Crystal record: Tl2AlGaSe2Te2 (R3m)

This crystal was built from InGaSeTe (R3m; itself made from InSe by substitution) by replacing In by Tl, then making a 1 + 1 superlattice of Ga and Al (0001) planes (on the ordered crystal's own axes).

Method
We optimised the atoms and lattice with plane-wave PBE+D3(BJ) in Quantum ESPRESSO, keeping the symmetry.

Computing times, on virtual CPUs of a shared server
Method | k-points | One run
PBE+D3(BJ) (Quantum ESPRESSO) | 10×10×10 | 5.1 min on 16 CPUs
TPSS (VASP) | 10×10×10 | not given
One run is the wall time to compute the 8-atom cell from scratch, at fixed geometry with those k-points, plus any analysis of its bands, orbitals and charges, which differs between methods.

The density of states is a broadened average over interpolated bands, and can be 20% or more from the value at the Fermi level itself.

Structure
The crystal is trigonal (R3m). Its primitive cell in POSCAR format:
Tl2AlGaSe2Te2
1.0
4.069 0 0
-2.0345 3.5238 0
2.0345 -1.1746 16.5985
Al Ga Se Tl Te
1 1 2 2 2
Direct
0.5019 0.4981 0.4942
0.0015 0.9985 0.9955
0.188 0.812 0.4361
0.6888 0.3112 0.9337
0.9484 0.0516 0.1547
0.449 0.551 0.653
0.5822 0.4178 0.2535
0.0825 0.9175 0.7524

Properties
Property | PBE+D3(BJ)
Formation energy (eV/atom) | −0.208
Volume per atom (Å³) | 29.75
Density of states within 0.4 eV of E_F (states/eV per atom) | 0.15

It has no band gap in PBE+D3(BJ).